Relaxed structures: PbSi5

In PbSi5, one Pb atom in 4 was replaced by Al, Ga or Er. All runs used one cell of 24 atoms, in which the atoms and the lattice relaxed.

Al substituting for Pb in PbSi5 (P3m1), 1 in 4, relaxed in r2SCAN (VASP):
{"group": "P3m1", "cell": {"a": 7.9, "c": 9.908}, "sites": [["Al", "1a", 0, 0, 0.8224], ["Pb", "3d", 0.5043, 0.0086, 0.8305], ["Si", "1a", 0, 0, 0.5731], ["Si", "1b", "1/3", "2/3", 0.1775], ["Si", "1b", "1/3", "2/3", 0.942], ["Si", "1c", "2/3", "1/3", 0.2469], ["Si", "1c", "2/3", "1/3", 0.4863], ["Si", "3d", 0.0002, 0.5001, 0.562], ["Si", "3d", 0.1651, 0.3303, 0.491], ["Si", "3d", 0.1663, 0.3325, 0.253], ["Si", "3d", 0.306, 0.153, 0.9396], ["Si", "3d", 0.3314, 0.1657, 0.1746]]}

Al substituting for Pb in PbSi5 (P3m1), 1 in 4, relaxed in PBE (VASP):
{"group": "P3m1", "cell": {"a": 7.949, "c": 9.984}, "sites": [["Al", "1a", 0, 0, 0.821], ["Pb", "3d", 0.5049, 0.0097, 0.8307], ["Si", "1a", 0, 0, 0.5725], ["Si", "1b", "1/3", "2/3", 0.1779], ["Si", "1b", "1/3", "2/3", 0.9427], ["Si", "1c", "2/3", "1/3", 0.2464], ["Si", "1c", "2/3", "1/3", 0.4854], ["Si", "3d", 0.0001, 0.5, 0.5613], ["Si", "3d", 0.1651, 0.3303, 0.4907], ["Si", "3d", 0.1663, 0.3326, 0.2532], ["Si", "3d", 0.3035, 0.1518, 0.9404], ["Si", "3d", 0.3311, 0.1655, 0.1749]]}

Ga substituting for Pb in PbSi5 (P3m1), 1 in 4, relaxed in r2SCAN (VASP):
{"group": "P3m1", "cell": {"a": 7.899, "c": 9.867}, "sites": [["Ga", "1a", 0, 0, 0.8241], ["Pb", "3d", 0.5039, 0.0079, 0.8305], ["Si", "1a", 0, 0, 0.5784], ["Si", "1b", "1/3", "2/3", 0.1796], ["Si", "1b", "1/3", "2/3", 0.9432], ["Si", "1c", "2/3", "1/3", 0.2448], ["Si", "1c", "2/3", "1/3", 0.4855], ["Si", "3d", 0.0002, 0.5001, 0.5617], ["Si", "3d", 0.1645, 0.329, 0.4925], ["Si", "3d", 0.1657, 0.3314, 0.2534], ["Si", "3d", 0.3044, 0.1522, 0.9369], ["Si", "3d", 0.3306, 0.1653, 0.1731]]}

Ga substituting for Pb in PbSi5 (P3m1), 1 in 4, relaxed in PBE (VASP):
{"group": "P3m1", "cell": {"a": 7.95, "c": 9.947}, "sites": [["Ga", "1a", 0, 0, 0.8227], ["Pb", "3d", 0.5044, 0.0089, 0.8308], ["Si", "1a", 0, 0, 0.577], ["Si", "1b", "1/3", "2/3", 0.1797], ["Si", "1b", "1/3", "2/3", 0.9438], ["Si", "1c", "2/3", "1/3", 0.2446], ["Si", "1c", "2/3", "1/3", 0.4848], ["Si", "3d", 0.0001, 0.5, 0.5611], ["Si", "3d", 0.1646, 0.3292, 0.492], ["Si", "3d", 0.1658, 0.3316, 0.2536], ["Si", "3d", 0.3029, 0.1514, 0.9381], ["Si", "3d", 0.3304, 0.1652, 0.1737]]}
